Monoclinic CuCdAlS3 from first principles

The starting structure is a calculated one, made by putting other elements into a structure from the Materials Project or the Crystallography Open Database and relaxing it with the learned potential PET-OMat.

Method
r2SCAN: meta-GGA DFT (VASP), gave the structure
G0W0@HSE06: many-body GW (VASP), at the r2SCAN geometry

Computing times, on virtual CPUs of a shared Intel Xeon server
Method | k-points | One run
r2SCAN (VASP) | 6×5×6 | not given
r2SCAN (GPAW) | 6×5×6 | 2.5 min on 8 CPUs
MN15-L (VASP) | 6×5×6 | not given
revTPSS (VASP) | 6×5×6 | not given
SOGGA11-X (VASP) | 4×3×4 | not given
HSE06 (VASP) | 4×3×4 | not given
G0W0@HSE06 (VASP) | 4×3×4 | not given
evGW0@r2SCAN (VASP) | 3×2×3 | not given
RPA@r2SCAN (VASP) | n/a | not given
One run is the wall time to compute the 6-atom cell from scratch, at fixed geometry with those k-points, plus any analysis of its bands, orbitals and charges, which differs between methods. The RPA's time for a cell covers about twenty starts of its program, on the primitive cell and several k-meshes, which count as one run.

The G0W0@HSE06 gap is rough, as its basis and k-mesh aren't fully converged. The formation energy's elemental references include the S8 molecule.

Properties
Property | Method and value
Band gap (eV) | r2SCAN gives 1.09, G0W0@HSE06 gives 1.91
Formation energy (eV/atom) | r2SCAN gives −0.895
Volume per atom (Å³) | r2SCAN gives 20.47
Harmonic-mean electron mass (m_e) | r2SCAN gives 0.207

In r2SCAN the gap is nearly direct; the valence edge is mainly Cu d and S p. The self-consistent evGW0@r2SCAN in the program VASP gives a band gap of 1.58 eV. SOGGA11-X typically makes a semiconductor's gap 1.6 eV too wide. The hybrid SOGGA11-X in the program VASP disagrees on the band gap, giving 4.02 eV. LDA in the program GPAW disagrees on the band gap, giving 0.59 eV.

Stability
At 0 K, the machine-learned potential SevenNet-l3i5 finds no imaginary vibration in a supercell of 48 atoms. The RPA's numerical error is about 5 meV per atom in a crystal with a clear gap and 15 in one without, or at times three times that, so it doesn't resolve smaller differences. In RPA@r2SCAN (VASP), at the r2SCAN geometry, this crystal's formation energy from the elements is −1.003 eV/atom.

Structure
The crystal is monoclinic (Cm). Its primitive cell in JSON:
{"lattice_angstrom": [[0.0, 3.8346, 0.0], [-2.3581, 0.0, 5.0031], [6.4089, -1.9173, -0.0134]], "species": ["Al", "S", "S", "S", "Cu", "Cd"], "fractional": [[0.3435, 0.3704, 0.687], [0.8513, 0.14, 0.7026], [0.4923, 0.7707, 0.9845], [0.1727, 0.3904, 0.3453], [0.0007, 0.0023, 0.0014], [0.6699, 0.6864, 0.3398]]}